Relaxed structures: RuCoNiCu2Al5

A uniaxial stress strained RuCoNiCu2Al5 along [001]. Positive strain is tensile. Indices refer to the conventional cell of the ordered crystal (Amm2). The atoms and the rest of the lattice relaxed, so that the only stress is the imposed one.

RuCoNiCu2Al5 (Amm2), spin-polarized, relaxed in PBEsol:
{"group": "Amm2", "cell": {"a": 2.975, "b": 4.073, "c": 20.417}, "sites": [["Al", "2b", 0.5, 0, 0.0992], ["Al", "2b", 0.5, 0, 0.306], ["Al", "2b", 0.5, 0, 0.4994], ["Al", "2b", 0.5, 0, 0.6972], ["Al", "2b", 0.5, 0, 0.8986], ["Co", "2a", 0, 0, 0.4044], ["Cu", "2a", 0, 0, 0.2008], ["Cu", "2a", 0, 0, 0.9985], ["Ni", "2a", 0, 0, 0.5984], ["Ru", "2a", 0, 0, 0.7976]]}

RuCoNiCu2Al5 (Amm2), -1.2% uniaxial strain along [001], spin-polarized, relaxed in PBEsol:
{"group": "Amm2", "cell": {"a": 2.996, "b": 4.071, "c": 20.172}, "sites": [["Al", "2b", 0.5, 0, 0.0992], ["Al", "2b", 0.5, 0, 0.3057], ["Al", "2b", 0.5, 0, 0.4995], ["Al", "2b", 0.5, 0, 0.6971], ["Al", "2b", 0.5, 0, 0.8989], ["Co", "2a", 0, 0, 0.4044], ["Cu", "2a", 0, 0, 0.2005], ["Cu", "2a", 0, 0, 0.9986], ["Ni", "2a", 0, 0, 0.5985], ["Ru", "2a", 0, 0, 0.7976]]}

RuCoNiCu2Al5 (Amm2), -2.4% uniaxial strain along [001], spin-polarized, relaxed in PBEsol:
{"group": "Amm2", "cell": {"a": 3.019, "b": 4.069, "c": 19.927}, "sites": [["Al", "2b", 0.5, 0, 0.0992], ["Al", "2b", 0.5, 0, 0.3055], ["Al", "2b", 0.5, 0, 0.4995], ["Al", "2b", 0.5, 0, 0.6969], ["Al", "2b", 0.5, 0, 0.8992], ["Co", "2a", 0, 0, 0.4044], ["Cu", "2a", 0, 0, 0.2003], ["Cu", "2a", 0, 0, 0.9987], ["Ni", "2a", 0, 0, 0.5986], ["Ru", "2a", 0, 0, 0.7977]]}

RuCoNiCu2Al5 (Amm2), -3.6% uniaxial strain along [001], spin-polarized, relaxed in PBEsol:
{"group": "Amm2", "cell": {"a": 3.042, "b": 4.069, "c": 19.682}, "sites": [["Al", "2b", 0.5, 0, 0.0992], ["Al", "2b", 0.5, 0, 0.3053], ["Al", "2b", 0.5, 0, 0.4996], ["Al", "2b", 0.5, 0, 0.6968], ["Al", "2b", 0.5, 0, 0.8995], ["Co", "2a", 0, 0, 0.4043], ["Cu", "2a", 0, 0, 0.2001], ["Cu", "2a", 0, 0, 0.9988], ["Ni", "2a", 0, 0, 0.5986], ["Ru", "2a", 0, 0, 0.7978]]}

RuCoNiCu2Al5 (Amm2), -3.6% uniaxial strain along [001], other dimensions held, spin-polarized, relaxed in PBEsol:
{"group": "Amm2", "cell": {"a": 2.975, "b": 4.073, "c": 19.682}, "sites": [["Al", "2b", 0.5, 0, 0.0992], ["Al", "2b", 0.5, 0, 0.3053], ["Al", "2b", 0.5, 0, 0.4996], ["Al", "2b", 0.5, 0, 0.6966], ["Al", "2b", 0.5, 0, 0.8995], ["Co", "2a", 0, 0, 0.4042], ["Cu", "2a", 0, 0, 0.2004], ["Cu", "2a", 0, 0, 0.9989], ["Ni", "2a", 0, 0, 0.5985], ["Ru", "2a", 0, 0, 0.7978]]}
